Crystal record: CoAgTe4 (P2/m)

The starting structure is that of NiO2 (P-3m1), with Ni replaced by equal parts of Co and Ag and O replaced by Te in one ordered arrangement.

rev-vdW-DF2: plane-wave DFT (VASP), gave the structure

Computing times, on virtual CPUs of a shared server
Method | k-points | One run
rev-vdW-DF2 (VASP) | 7×9×5 | 2.7 min on 1 CPU
One run is the wall time to compute the 6-atom cell from scratch, at fixed geometry with those k-points, plus any analysis of its bands, orbitals and charges, which differs between methods.

The density of states is a broadened average over interpolated bands, and can be 20% or more from the value at the Fermi level itself. The properties listed below are for a state with no moment on Co. The k-mesh alone can make changes of about 3% in the density of states, so its trend here is hardly resolved.

The crystal is monoclinic (P2/m). Its primitive cell in extended XYZ format, in Å:
6
Lattice="0 5.205 0.0045 3.9235 0 0 0 0.3667 -7.2967" pbc="T T T"
Co 1.962 2.786 -3.646
Ag 0 2.603 0.002
Te 1.962 1.563 -5.876
Te 0 4.208 -4.547
Te 0 1.363 -2.745
Te 1.962 4.009 -1.416

Property | rev-vdW-DF2
Formation energy (eV/atom) | −0.098
Volume per atom (Å³) | 24.84
Density of states at E_F (states/eV per atom) | 0.57

It has no band gap in rev-vdW-DF2, and the states at the Fermi level are mainly Te p and Co d.